Relaxed structures: NbCo2Al

A uniaxial stress strained NbCo2Al along [001]. Positive strain is tensile. The atoms and the rest of the lattice relaxed, so that the only stress is the imposed one.

NbCo2Al (Fm-3m), spin-polarized, relaxed in vdW-DF2 (VASP):
{"group": "Fm-3m", "cell": {"a": 6.06}, "sites": [["Al", "4b", 0, 0, 0.5], ["Co", "8c", 0.25, 0.25, 0.25], ["Nb", "4a", 0, 0, 0]]}

NbCo2Al (Fm-3m), -0.5% uniaxial strain along [001], spin-polarized, relaxed in PBEsol (Quantum ESPRESSO):
{"group": "I4/mmm", "cell": {"a": 4.173, "c": 5.862}, "sites": [["Al", "2b", 0, 0, 0.5], ["Co", "4d", 0, 0.5, 0.25], ["Nb", "2a", 0, 0, 0]]}

NbCo2Al (Fm-3m), -0.5% uniaxial strain along [001], spin-polarized, relaxed in vdW-DF2 (VASP):
{"group": "I4/mmm", "cell": {"a": 4.292, "c": 6.03}, "sites": [["Al", "2b", 0, 0, 0.5], ["Co", "4d", 0, 0.5, 0.25], ["Nb", "2a", 0, 0, 0]]}

NbCo2Al (Fm-3m), -0.5% uniaxial strain along [001], spin-polarized, relaxed in r2SCAN (GPAW):
{"group": "I4/mmm", "cell": {"a": 4.209, "c": 5.91}, "sites": [["Al", "2b", 0, 0, 0.5], ["Co", "4d", 0, 0.5, 0.25], ["Nb", "2a", 0, 0, 0]]}

NbCo2Al (Fm-3m), -1% uniaxial strain along [001], spin-polarized, relaxed in PBEsol (Quantum ESPRESSO):
{"group": "I4/mmm", "cell": {"a": 4.18, "c": 5.833}, "sites": [["Al", "2b", 0, 0, 0.5], ["Co", "4d", 0, 0.5, 0.25], ["Nb", "2a", 0, 0, 0]]}

NbCo2Al (Fm-3m), -1% uniaxial strain along [001], spin-polarized, relaxed in vdW-DF2 (VASP):
{"group": "I4/mmm", "cell": {"a": 4.3, "c": 5.999}, "sites": [["Al", "2b", 0, 0, 0.5], ["Co", "4d", 0, 0.5, 0.25], ["Nb", "2a", 0, 0, 0]]}

NbCo2Al (Fm-3m), -1% uniaxial strain along [001], spin-polarized, relaxed in r2SCAN (GPAW):
{"group": "I4/mmm", "cell": {"a": 4.216, "c": 5.88}, "sites": [["Al", "2b", 0, 0, 0.5], ["Co", "4d", 0, 0.5, 0.25], ["Nb", "2a", 0, 0, 0]]}

NbCo2Al (Fm-3m), -1.5% uniaxial strain along [001], spin-polarized, relaxed in PBEsol (Quantum ESPRESSO):
{"group": "I4/mmm", "cell": {"a": 4.188, "c": 5.803}, "sites": [["Al", "2b", 0, 0, 0.5], ["Co", "4d", 0, 0.5, 0.25], ["Nb", "2a", 0, 0, 0]]}

NbCo2Al (Fm-3m), -1.5% uniaxial strain along [001], spin-polarized, relaxed in vdW-DF2 (VASP):
{"group": "I4/mmm", "cell": {"a": 4.307, "c": 5.969}, "sites": [["Al", "2b", 0, 0, 0.5], ["Co", "4d", 0, 0.5, 0.25], ["Nb", "2a", 0, 0, 0]]}

NbCo2Al (Fm-3m), -1.5% uniaxial strain along [001], spin-polarized, relaxed in r2SCAN (GPAW):
{"group": "I4/mmm", "cell": {"a": 4.222, "c": 5.85}, "sites": [["Al", "2b", 0, 0, 0.5], ["Co", "4d", 0, 0.5, 0.25], ["Nb", "2a", 0, 0, 0]]}

NbCo2Al (Fm-3m), -1.5% uniaxial strain along [001], other dimensions held, spin-polarized, relaxed in PBEsol (Quantum ESPRESSO):
{"group": "I4/mmm", "cell": {"a": 4.166, "c": 5.803}, "sites": [["Al", "2b", 0, 0, 0.5], ["Co", "4d", 0, 0.5, 0.25], ["Nb", "2a", 0, 0, 0]]}

NbCo2Al (Fm-3m), -1.5% uniaxial strain along [001], other dimensions held, spin-polarized, relaxed in vdW-DF2 (VASP):
{"group": "I4/mmm", "cell": {"a": 4.285, "c": 5.969}, "sites": [["Al", "2b", 0, 0, 0.5], ["Co", "4d", 0, 0.5, 0.25], ["Nb", "2a", 0, 0, 0]]}

NbCo2Al (Fm-3m), -1.5% uniaxial strain along [001], other dimensions held, spin-polarized, relaxed in r2SCAN (GPAW):
{"group": "I4/mmm", "cell": {"a": 4.2, "c": 5.85}, "sites": [["Al", "2b", 0, 0, 0.5], ["Co", "4d", 0, 0.5, 0.25], ["Nb", "2a", 0, 0, 0]]}
